Relaxed structures: WMo2VTe8

In WMo2VTe8, one Te atom in 16 (site 3 of 4) was replaced by P, Cl or I. All runs used one cell of 24 atoms, in which the atoms and the lattice relaxed.

WMo2VTe8 (Pmm2), spin-polarized, relaxed in rVV10:
{"group": "Pmm2", "cell": {"a": 3.607, "b": 14.063, "c": 6.276}, "sites": [["Mo", "1a", 0, 0, 0.3339], ["Mo", "1c", 0.5, 0, 0.8339], ["Te", "2g", 0, 0.1293, 0.6667], ["Te", "2g", 0, 0.3732, 0.3288], ["Te", "2h", 0.5, 0.1292, 0.167], ["Te", "2h", 0.5, 0.3723, 0.8365], ["V", "1d", 0.5, 0.5, 0.1678], ["W", "1b", 0, 0.5, 0.6664]]}

P substituting for Te (site 3 of 4) in WMo2VTe8 (Pmm2), 1 in 16, spin-polarized, relaxed in rVV10:
24
Lattice="-7.1776 0 0 3.5888 -0.0034 6.2326 0 13.9805 -0.0081" pbc="T T T"
Mo -5.383 0.017 1.044
Mo -1.794 0.041 1.044
Te -1.794 5.168 1.027
P -5.383 5.438 0.986
Te -1.794 8.647 1.021
Te -5.383 8.911 1.006
W -3.774 6.892 1.996
W 0.185 6.892 1.996
Te -3.601 1.86 2.077
Te 0.013 1.86 2.077
Te -3.579 12.186 2.078
Te -0.009 12.186 2.078
Mo -3.588 0.038 4.157
Mo 0 0.038 4.157
Te -3.568 5.167 4.166
Te -0.021 5.167 4.166
Te -3.592 8.675 4.168
Te 0.004 8.675 4.168
Te -1.794 1.854 5.214
Te 1.794 1.853 5.199
V 1.794 6.909 5.161
Te -1.794 12.188 5.179
Te 1.794 12.186 5.191
V -1.794 6.916 5.352

P substituting for Te (site 3 of 4) in WMo2VTe8 (Pmm2), 1 in 16, spin-polarized, relaxed in r2SCAN+rVV10:
24
Lattice="-7.0659 0 0 3.5329 -0.0017 6.1439 0 13.9488 -0.0043" pbc="T T T"
Mo -5.299 0.025 1.026
Mo -1.766 0.048 1.027
Te -1.766 5.166 1.027
P -5.299 5.434 0.986
Te -1.766 8.608 1.014
Te -5.299 8.855 0.997
Te -3.545 1.835 2.046
Te 0.012 1.835 2.046
W -3.704 6.875 1.965
W 0.171 6.875 1.965
Te -3.525 12.193 2.05
Te -0.008 12.193 2.05
Mo -3.532 0.045 4.096
Mo -0.001 0.045 4.096
Te -3.512 5.173 4.105
Te -0.021 5.173 4.105
Te -3.537 8.627 4.109
Te 0.004 8.627 4.109
Te -1.766 1.831 5.137
Te 1.766 1.83 5.123
V 1.766 6.888 5.099
Te -1.766 12.193 5.108
Te 1.766 12.194 5.119
V -1.766 6.897 5.279

Cl substituting for Te (site 3 of 4) in WMo2VTe8 (Pmm2), 1 in 16, spin-polarized, relaxed in rVV10:
24
Lattice="-7.1641 0 0 3.5821 -0.0048 6.2162 0 14.0524 -0.0116" pbc="T T T"
Mo -1.791 0.01 1.039
Te -1.791 5.215 1.014
Cl -5.373 5.466 0.986
Te -1.791 8.754 1.035
Te -5.373 8.882 0.988
Mo -5.373 14.05 1.027
W -3.669 6.991 2.036
W 0.087 6.991 2.036
Te -3.588 1.836 2.072
Te 0.006 1.836 2.072
Te -3.578 12.228 2.065
Te -0.004 12.228 2.065
Mo -3.582 0.008 4.144
Mo 0 0.008 4.144
Te -3.586 5.216 4.161
Te 0.004 5.216 4.161
Te -3.568 8.746 4.155
Te -0.014 8.746 4.155
Te -1.791 1.832 5.191
Te 1.791 1.83 5.184
V -1.791 6.98 5.238
V 1.791 6.988 5.168
Te -1.791 12.23 5.164
Te 1.791 12.229 5.169

Cl substituting for Te (site 3 of 4) in WMo2VTe8 (Pmm2), 1 in 16, spin-polarized, relaxed in r2SCAN+rVV10 (doubtful):
24
Lattice="-7.0495 0 0 3.5248 -0.0031 6.1404 0 14.0857 -0.0076" pbc="T T T"
Mo -1.762 0.008 1.026
Te -1.762 5.249 1.002
Cl -5.287 5.526 1.002
Te -1.762 8.761 1.023
Te -5.287 8.859 0.995
Mo -5.287 14.082 1.017
Te -3.531 1.802 2.048
Te 0.006 1.802 2.048
W -3.567 7.011 2.02
W 0.042 7.011 2.02
Te -3.521 12.292 2.044
Te -0.004 12.292 2.044
Mo -3.524 0.007 4.094
Mo -0.001 0.007 4.094
Te -3.534 5.246 4.104
Te 0.009 5.246 4.104
Te -3.515 8.756 4.098
Te -0.01 8.756 4.098
Te -1.762 1.8 5.129
Te 1.762 1.799 5.121
V 1.762 7.008 5.082
Te -1.762 12.292 5.107
Te 1.762 12.294 5.111
V -1.762 7.002 5.17

I substituting for Te (site 3 of 4) in WMo2VTe8 (Pmm2), 1 in 16, spin-polarized, relaxed in rVV10:
24
Lattice="-7.216 0 0 3.608 -0.0055 6.2676 0 14.0961 -0.0134" pbc="T T T"
I -5.412 5.269 1.021
Te -1.804 5.25 0.994
Te -5.412 8.819 1.015
Te -1.804 8.873 1.008
Mo -5.412 14.083 1.033
Mo -1.804 14.084 1.032
Te -3.607 1.806 2.094
Te -0.001 1.806 2.094
W -3.558 7.06 2.101
W -0.05 7.06 2.101
Te -3.608 12.264 2.078
Te 0 12.264 2.078
Te -3.613 5.271 4.197
Te 0.005 5.271 4.197
Te -3.601 8.84 4.198
Te -0.007 8.84 4.198
Mo -3.608 14.083 4.166
Mo 0 14.083 4.166
Te -1.804 1.802 5.228
Te 1.804 1.804 5.226
V -1.804 7.052 5.177
V 1.804 7.065 5.204
Te -1.804 12.264 5.21
Te 1.804 12.265 5.208

I substituting for Te (site 3 of 4) in WMo2VTe8 (Pmm2), 1 in 16, spin-polarized, relaxed in r2SCAN+rVV10:
24
Lattice="-7.1032 0 0 3.5516 -0.0019 6.188 0 14.0983 -0.0049" pbc="T T T"
I -5.327 5.29 1.026
Te -1.776 5.274 0.991
Te -5.327 8.788 1.015
Te -1.776 8.84 1.004
Mo -5.327 14.093 1.028
Mo -1.776 14.096 1.027
Te -3.551 1.783 2.066
Te 0 1.783 2.066
W -3.492 7.053 2.081
W -0.059 7.053 2.081
Te -3.551 12.306 2.062
Te -0.001 12.306 2.062
Mo -3.551 -0.002 4.126
Mo 0 -0.002 4.126
Te -3.559 5.283 4.144
Te 0.007 5.283 4.144
Te -3.547 8.822 4.14
Te -0.005 8.822 4.14
V -1.776 7.048 5.118
V 1.776 7.059 5.12
Te -1.776 1.782 5.162
Te 1.776 1.782 5.16
Te -1.776 12.307 5.154
Te 1.776 12.309 5.153
